Relaxed structures: Ga2NP

A uniaxial stress strained Ga2NP along [0001]. Positive strain is tensile. Indices refer to the conventional cell of the ordered crystal (R3m). On the cubic axes of the simpler crystal in which N and P aren't told apart, [0001] is of the type <111>. The atoms and the rest of the lattice relaxed, so that the only stress is the imposed one.

Ga2NP (R3m), relaxed in LDA (SIESTA):
{"group": "R3m", "cell": {"a": 3.494, "c": 17.424}, "sites": [["Ga", "3a", 0, 0, 0.0108], ["Ga", "3a", 0, 0, 0.4871], ["N", "3a", 0, 0, 0.3754], ["P", "3a", 0, 0, 0.8767]]}

Ga2NP (R3m), -0.8% uniaxial strain along [0001], relaxed in PBEsol (VASP):
{"group": "R3m", "cell": {"a": 3.517, "c": 17.339}, "sites": [["Ga", "3a", 0, 0, 0.0109], ["Ga", "3a", 0, 0, 0.4875], ["N", "3a", 0, 0, 0.3752], ["P", "3a", 0, 0, 0.8764]]}

Ga2NP (R3m), -0.8% uniaxial strain along [0001], relaxed in LDA (SIESTA):
{"group": "R3m", "cell": {"a": 3.5, "c": 17.285}, "sites": [["Ga", "3a", 0, 0, 0.5126], ["Ga", "3a", 0, 0, 0.989], ["N", "3a", 0, 0, 0.6249], ["P", "3a", 0, 0, 0.1235]]}

Ga2NP (R3m), -1.6% uniaxial strain along [0001], relaxed in PBEsol (VASP):
{"group": "R3m", "cell": {"a": 3.523, "c": 17.199}, "sites": [["Ga", "3a", 0, 0, 0.5123], ["Ga", "3a", 0, 0, 0.989], ["N", "3a", 0, 0, 0.625], ["P", "3a", 0, 0, 0.1237]]}

Ga2NP (R3m), -1.6% uniaxial strain along [0001], relaxed in LDA (SIESTA):
{"group": "R3m", "cell": {"a": 3.507, "c": 17.145}, "sites": [["Ga", "3a", 0, 0, 0.5123], ["Ga", "3a", 0, 0, 0.9889], ["N", "3a", 0, 0, 0.6252], ["P", "3a", 0, 0, 0.1237]]}

Ga2NP (R3m), -2.4% uniaxial strain along [0001], relaxed in PBEsol (VASP):
{"group": "R3m", "cell": {"a": 3.531, "c": 17.059}, "sites": [["Ga", "3a", 0, 0, 0.0113], ["Ga", "3a", 0, 0, 0.488], ["N", "3a", 0, 0, 0.3747], ["P", "3a", 0, 0, 0.8761]]}

Ga2NP (R3m), -2.4% uniaxial strain along [0001], relaxed in LDA (SIESTA):
{"group": "R3m", "cell": {"a": 3.514, "c": 17.006}, "sites": [["Ga", "3a", 0, 0, 0.512], ["Ga", "3a", 0, 0, 0.9887], ["N", "3a", 0, 0, 0.6255], ["P", "3a", 0, 0, 0.1239]]}

Ga2NP (R3m), -2.4% uniaxial strain along [0001], other dimensions held, relaxed in PBEsol (VASP):
{"group": "R3m", "cell": {"a": 3.51, "c": 17.059}, "sites": [["Ga", "3a", 0, 0, 0.5122], ["Ga", "3a", 0, 0, 0.9888], ["N", "3a", 0, 0, 0.6254], ["P", "3a", 0, 0, 0.1237]]}

Ga2NP (R3m), -2.4% uniaxial strain along [0001], other dimensions held, relaxed in LDA (SIESTA):
{"group": "R3m", "cell": {"a": 3.494, "c": 17.006}, "sites": [["Ga", "3a", 0, 0, 0.5122], ["Ga", "3a", 0, 0, 0.9887], ["N", "3a", 0, 0, 0.6255], ["P", "3a", 0, 0, 0.1236]]}
